Sr4ReCrO8 (P4/mmm)

The starting structure is that of Sr4RuMnO8 (P4/mmm), with Mn replaced by Cr, and Ru replaced by Re.

Method
VASP relaxed the atoms and the lattice in PBE+U, with PBE PAW potentials (O, Cr_pv, Sr_sv, Re), a 520 eV cutoff, Gaussian smearing of 0.05 eV, U = 3.7 eV on Cr d and 4×4×2 k-points along the computed cell's own vectors. r2SCAN was run once at that geometry, with no U, from the same starting spins. Its potential for Cr has the 3p shell in the core. The spins are collinear and spin–orbit coupling is left out, so no moment has an orbital part. An atom's moment is the part within a sphere round it, so the atoms' moments needn't add up to the cell's. In a test, such moments on V to Ni lay typically 0.2 to 0.4 μB from measured ordered moments. In a test, a search of spin orders like the one below ended with antiparallel spins for three in four known antiferromagnets, and with parallel ones for seven in eight ferromagnets.

Computing times, on virtual CPUs of a shared server
Method | k-points | Work | Runs | Total CPU time
PBE+U (VASP) | 4×4×2 | 1 cell of 28 atoms, relaxed | 11 | 10 h
r2SCAN (VASP) | 4×4×2 | 1 cell of 28 atoms, fixed geometry | 1 | 86 min
A total includes any relaxation, mostly from another method's geometry, and further runs for band edges, spin states, other properties or references, whose cells and meshes can differ.

In a metal, r2SCAN tends to overstate moments. The PBE+U formation energy is against the pure elements, each relaxed by the same method but with no U on Cr. It includes the fitted corrections of Wang et al. (2021) that the Materials Project uses: −0.687 eV for each O and −1.999 eV for each Cr. In a test on known compounds, such values lay typically 0.05 eV per atom from measured enthalpies, and over 0.18 in one case of ten. It doesn't show whether the crystal is stable against other compounds.

Results
Property | Method and value
Net spin moment of the 28-atom cell | PBE+U gives 0.00 μB, r2SCAN gives 0.00 μB
Formation energy | PBE+U gives −2.758 eV/atom
Volume | PBE+U gives 14.11 Å³ per atom

In PBE+U the state given has antiparallel spins that cancel, and no gap or one of under 0.1 eV. Its spins started with sizes of 4 μB on Cr. The cell was doubled to hold this order. The crystal was first relaxed from a start with parallel spins, and two other patterns of signs were then tried at that geometry. The lower lay 64 meV per atom of Cr below the first state, so it was relaxed in its turn and is the one given. The first had parallel spins, with a net moment of 5.85 μB for this cell. An order that wasn't tried may lie lower. The relaxation kept the symmetry of the atoms and their starting spins. Any distortions of under 0.02 Å were then averaged out.

Structure
The crystal is tetragonal (P4/mmm). Its 28-atom cell in POSCAR format:
Sr4ReCrO8
1.0
-3.8852 -3.8852 0
-3.8852 3.8852 0
0 0 -13.0847
O Cr Sr Re
16 2 8 2
Direct
0.75 0.75 0.5
0.75 0.25 0
0.75 0.75 0
0.75 0.25 0.5
0.5 0 0.6568
0 0 0.1622
0 0 0.8378
0.5 0 0.3432
0.25 0.25 0.5
0.25 0.75 0
0.25 0.25 0
0.25 0.75 0.5
0 0.5 0.6568
0.5 0.5 0.1622
0.5 0.5 0.8378
0 0.5 0.3432
0 0 0
0.5 0.5 0
0.5 0 0.8664
0 0 0.3378
0 0 0.6622
0.5 0 0.1336
0 0.5 0.8664
0.5 0.5 0.3378
0.5 0.5 0.6622
0 0.5 0.1336
0.5 0 0.5
0 0.5 0.5

Spin moments in μB, in the same order of atoms:
PBE+U: 0.00 0.00 0.00 0.00 0.00 −0.02 −0.02 0.00 0.00 0.00 0.00 0.00 0.00 0.02 0.02 0.00 2.71 −2.71 0.00 0.00 0.00 0.00 0.00 0.00 0.00 0.00 0.00 0.00
r2SCAN: 0.00 0.00 0.00 0.00 0.00 −0.02 −0.02 0.00 0.00 0.00 0.00 0.00 0.00 0.02 0.02 0.00 2.52 −2.52 0.00 0.00 0.00 0.00 0.00 0.00 0.00 0.00 0.00 0.00